Relaxed structures: Ca4RhAu3

One point defect at a time was put into Ca4RhAu3: Au vacancy (8-fold site); Rh-on-Au antisite (14-fold site). The perfect cell has 32 atoms. Its lattice was held, and the atoms relaxed.

Ca4RhAu3 (R-3m), relaxed in r2SCAN+SOC:
{"group": "R-3m", "cell": {"a": 5.014, "c": 24.636}, "sites": [["Au", "3b", 0, 0, 0.5], ["Au", "6c", 0, 0, 0.2519], ["Ca", "6c", 0, 0, 0.1222], ["Ca", "6c", 0, 0, 0.3728], ["Rh", "3a", 0, 0, 0]]}

A neutral Au vacancy (8-fold site) in Ca4RhAu3 (R-3m), 32-atom cell, relaxed in r2SCAN:
{"group": "R-3m", "cell": {"a": 10.053, "c": 24.684}, "sites": [["Au", "6c", 0, 0, 0.2508], ["Au", "9d", 0, 0.5, 0.5], ["Au", "18h", 0.0014, 0.5007, 0.2509], ["Ca", "6c", 0, 0, 0.1218], ["Ca", "6c", 0, 0, 0.3714], ["Ca", "18h", 0.0002, 0.5001, 0.8784], ["Ca", "18h", 0.0003, 0.5002, 0.3725], ["Rh", "3a", 0, 0, 0], ["Rh", "9e", 0, 0.5, 0]]}

A neutral Au vacancy (8-fold site) in Ca4RhAu3 (R-3m), 32-atom cell, relaxed in PBEsol:
{"group": "R-3m", "cell": {"a": 9.951, "c": 24.423}, "sites": [["Au", "6c", 0, 0, 0.2506], ["Au", "9d", 0, 0.5, 0.5], ["Au", "18h", 0.0001, 0.5, 0.2512], ["Ca", "6c", 0, 0, 0.1221], ["Ca", "6c", 0, 0, 0.3716], ["Ca", "18h", 0.0003, 0.5002, 0.1217], ["Ca", "18h", 0.0005, 0.5003, 0.3727], ["Rh", "3a", 0, 0, 0], ["Rh", "9e", 0, 0.5, 0]]}

A neutral Au vacancy (8-fold site) in Ca4RhAu3 (R-3m), 32-atom cell, relaxed in r2SCAN+SOC:
{"group": "R-3m", "cell": {"a": 10.027, "c": 24.636}, "sites": [["Au", "6c", 0, 0, 0.2487], ["Au", "9e", 0, 0.5, 0], ["Au", "18h", 0.0015, 0.5008, 0.7515], ["Ca", "6c", 0, 0, 0.1282], ["Ca", "6c", 0, 0, 0.3778], ["Ca", "18h", 0.0004, 0.5002, 0.8729], ["Ca", "18h", 0.0006, 0.5003, 0.378], ["Rh", "3b", 0, 0, 0.5], ["Rh", "9d", 0, 0.5, 0.5]]}

A neutral Rh-on-Au antisite (14-fold site) in Ca4RhAu3 (R-3m), 32-atom cell, relaxed in r2SCAN:
{"group": "R3m", "cell": {"a": 10.053, "c": 24.684}, "sites": [["Au", "3a", 0, 0, 0.0012], ["Au", "3a", 0, 0, 0.7534], ["Au", "9b", 0.0019, 0.501, 0.7515], ["Au", "9b", 0.002, 0.501, 0.2482], ["Au", "9b", 0.0054, 0.5027, 0.9983], ["Ca", "3a", 0, 0, 0.1316], ["Ca", "3a", 0, 0, 0.3763], ["Ca", "3a", 0, 0, 0.6222], ["Ca", "3a", 0, 0, 0.8734], ["Ca", "9b", 0.0013, 0.5006, 0.1274], ["Ca", "9b", 0.0013, 0.5007, 0.378], ["Ca", "9b", 0.0078, 0.5039, 0.873], ["Ca", "9b", 0.17, 0.34, 0.9537], ["Rh", "3a", 0, 0, 0.2519], ["Rh", "3a", 0, 0, 0.5012], ["Rh", "9b", 0.0009, 0.5004, 0.4994]]}

A neutral Rh-on-Au antisite (14-fold site) in Ca4RhAu3 (R-3m), 32-atom cell, relaxed in PBEsol:
{"group": "R3m", "cell": {"a": 9.951, "c": 24.423}, "sites": [["Au", "3a", 0, 0, 0.2466], ["Au", "3a", 0, 0, 0.9984], ["Au", "9b", 0.1678, 0.3357, 0.0851], ["Au", "9b", 0.1679, 0.3357, 0.5821], ["Au", "9b", 0.1695, 0.3389, 0.335], ["Ca", "3a", 0, 0, 0.1263], ["Ca", "3a", 0, 0, 0.3775], ["Ca", "3a", 0, 0, 0.6235], ["Ca", "3a", 0, 0, 0.8685], ["Ca", "9b", 0.0061, 0.503, 0.3795], ["Ca", "9b", 0.1674, 0.3348, 0.2061], ["Ca", "9b", 0.1675, 0.3349, 0.9555], ["Ca", "9b", 0.1706, 0.3412, 0.4603], ["Rh", "3a", 0, 0, 0.4984], ["Rh", "3a", 0, 0, 0.7477], ["Rh", "9b", 0.1674, 0.3348, 0.8341]]}

A neutral Rh-on-Au antisite (14-fold site) in Ca4RhAu3 (R-3m), 32-atom cell, relaxed in r2SCAN+SOC:
{"group": "R3m", "cell": {"a": 10.027, "c": 24.636}, "sites": [["Au", "3a", 0, 0, 0.2546], ["Au", "3a", 0, 0, 0.5021], ["Au", "9b", 0.003, 0.5015, 0.7474], ["Au", "9b", 0.0031, 0.5016, 0.2518], ["Au", "9b", 0.0072, 0.5036, 0.4978], ["Ca", "3a", 0, 0, 0.1229], ["Ca", "3a", 0, 0, 0.3743], ["Ca", "3a", 0, 0, 0.6313], ["Ca", "3a", 0, 0, 0.8766], ["Ca", "9b", 0.0016, 0.5008, 0.6268], ["Ca", "9b", 0.002, 0.501, 0.8774], ["Ca", "9b", 0.0075, 0.5038, 0.3732], ["Ca", "9b", 0.169, 0.338, 0.4542], ["Rh", "3a", 0, 0, 0.0019], ["Rh", "3a", 0, 0, 0.7526], ["Rh", "9b", 0.0017, 0.5009, 0.9992]]}
